Relaxed structures: Li2TaNbO6

Biaxial strain was applied to Li2TaNbO6 in the (0001) plane. Positive strain is tensile. The atoms and the rest of the lattice relaxed, so that the only stress is the imposed one.

Li2TaNbO6 (R3), +1.5% biaxial strain in the (0001) plane, relaxed in PBE:
{"group": "R3", "cell": {"a": 5.329, "c": 14.419}, "sites": [["Li", "3a", 0, 0, 0.3615], ["Li", "3a", 0, 0, 0.6448], ["Nb", "3a", 0, 0, 0.8536], ["O", "9b", 0.0132, 0.3826, 0.4221], ["O", "9b", 0.0504, 0.7034, 0.9092], ["Ta", "3a", 0, 0, 0.1463]]}

Li2TaNbO6 (R3), +4.5% biaxial strain in the (0001) plane, relaxed in PBE:
{"group": "R3", "cell": {"a": 5.486, "c": 14.378}, "sites": [["Li", "3a", 0, 0, 0.3591], ["Li", "3a", 0, 0, 0.6479], ["Nb", "3a", 0, 0, 0.8539], ["O", "9b", 0.0102, 0.3916, 0.422], ["O", "9b", 0.0608, 0.7163, 0.909], ["Ta", "3a", 0, 0, 0.1459]]}

Li2TaNbO6 (R3), +4.5% biaxial strain in the (0001) plane, other dimensions held, relaxed in PBE:
{"group": "R3", "cell": {"a": 5.486, "c": 14.471}, "sites": [["Li", "3a", 0, 0, 0.3583], ["Li", "3a", 0, 0, 0.6491], ["Nb", "3a", 0, 0, 0.8538], ["O", "9b", 0.0102, 0.3924, 0.4223], ["O", "9b", 0.0618, 0.7173, 0.9087], ["Ta", "3a", 0, 0, 0.146]]}
